Relaxed structures: KBiRu2O6

A uniaxial stress strained KBiRu2O6 along [001]. Positive strain is tensile. Indices refer to the conventional cell of the ordered crystal (Imm2). The atoms and the rest of the lattice relaxed, so that the only stress is the imposed one.

KBiRu2O6 (Imm2), spin-polarized, relaxed in PBEsol (VASP) (doubtful):
{"group": "Imm2", "cell": {"a": 5.568, "b": 7.619, "c": 5.608}, "sites": [["Bi", "2b", 0, 0.5, 0.9672], ["K", "2a", 0, 0, 0.9981], ["O", "2a", 0, 0, 0.5565], ["O", "2b", 0, 0.5, 0.4165], ["O", "8e", 0.2335, 0.2974, 0.7657], ["Ru", "4d", 0, 0.2491, 0.4994]]}

KBiRu2O6 (Imm2), -1.5% uniaxial strain along [001], spin-polarized, relaxed in r2SCAN (VASP):
{"group": "Imm2", "cell": {"a": 5.611, "b": 7.758, "c": 5.549}, "sites": [["Bi", "2b", 0, 0.5, 0.9685], ["K", "2a", 0, 0, 0.0001], ["O", "2a", 0, 0, 0.5541], ["O", "2b", 0, 0.5, 0.4148], ["O", "8e", 0.2327, 0.2956, 0.7668], ["Ru", "4d", 0, 0.2489, 0.4977]]}

KBiRu2O6 (Imm2), -1.5% uniaxial strain along [001], spin-polarized, relaxed in PBEsol (VASP) (doubtful):
{"group": "Imm2", "cell": {"a": 5.6, "b": 7.659, "c": 5.524}, "sites": [["Bi", "2b", 0, 0.5, 0.9691], ["K", "2a", 0, 0, 0.0003], ["O", "2a", 0, 0, 0.5546], ["O", "2b", 0, 0.5, 0.4151], ["O", "8e", 0.2328, 0.2965, 0.7659], ["Ru", "4d", 0, 0.2485, 0.4986]]}

KBiRu2O6 (Imm2), -3% uniaxial strain along [001], spin-polarized, relaxed in r2SCAN (VASP):
{"group": "Imm2", "cell": {"a": 5.65, "b": 7.794, "c": 5.464}, "sites": [["Bi", "2b", 0, 0.5, 0.9698], ["K", "2a", 0, 0, 0.0022], ["O", "2a", 0, 0, 0.5513], ["O", "2b", 0, 0.5, 0.4147], ["O", "8e", 0.2319, 0.2947, 0.767], ["Ru", "4d", 0, 0.2483, 0.4969]]}

KBiRu2O6 (Imm2), -3% uniaxial strain along [001], spin-polarized, relaxed in PBEsol (VASP):
{"group": "Imm2", "cell": {"a": 5.625, "b": 7.72, "c": 5.44}, "sites": [["Bi", "2b", 0, 0.5, 0.9712], ["K", "2a", 0, 0, 0.0025], ["O", "2a", 0, 0, 0.5521], ["O", "2b", 0, 0.5, 0.414], ["O", "8e", 0.2323, 0.2952, 0.7663], ["Ru", "4d", 0, 0.248, 0.4976]]}

KBiRu2O6 (Imm2), -4.5% uniaxial strain along [001], spin-polarized, relaxed in r2SCAN (VASP):
{"group": "Imm2", "cell": {"a": 5.69, "b": 7.831, "c": 5.38}, "sites": [["Bi", "2b", 0, 0.5, 0.9703], ["K", "2a", 0, 0, 0.0042], ["O", "2a", 0, 0, 0.5483], ["O", "2b", 0, 0.5, 0.4156], ["O", "8e", 0.2312, 0.2938, 0.7674], ["Ru", "4d", 0, 0.2476, 0.496]]}

KBiRu2O6 (Imm2), -4.5% uniaxial strain along [001], spin-polarized, relaxed in PBEsol (VASP):
{"group": "Imm2", "cell": {"a": 5.658, "b": 7.77, "c": 5.356}, "sites": [["Bi", "2b", 0, 0.5, 0.972], ["K", "2a", 0, 0, 0.0044], ["O", "2a", 0, 0, 0.5492], ["O", "2b", 0, 0.5, 0.4144], ["O", "8e", 0.2316, 0.2941, 0.7667], ["Ru", "4d", 0, 0.2474, 0.4966]]}

KBiRu2O6 (Imm2), -4.5% uniaxial strain along [001], other dimensions held, spin-polarized, relaxed in r2SCAN (VASP):
{"group": "Imm2", "cell": {"a": 5.572, "b": 7.728, "c": 5.38}, "sites": [["Bi", "2b", 0, 0.5, 0.9738], ["K", "2a", 0, 0, 0.003], ["O", "2a", 0, 0, 0.5522], ["O", "2b", 0, 0.5, 0.4149], ["O", "8e", 0.2328, 0.2943, 0.7658], ["Ru", "4d", 0, 0.2484, 0.4965]]}

KBiRu2O6 (Imm2), -4.5% uniaxial strain along [001], other dimensions held, spin-polarized, relaxed in PBEsol (VASP) (doubtful):
{"group": "Imm2", "cell": {"a": 5.568, "b": 7.619, "c": 5.356}, "sites": [["Bi", "2b", 0, 0.5, 0.9742], ["K", "2a", 0, 0, 0.0032], ["O", "2a", 0, 0, 0.5538], ["O", "2b", 0, 0.5, 0.4143], ["O", "8e", 0.2332, 0.2957, 0.7648], ["Ru", "4d", 0, 0.2479, 0.4976]]}
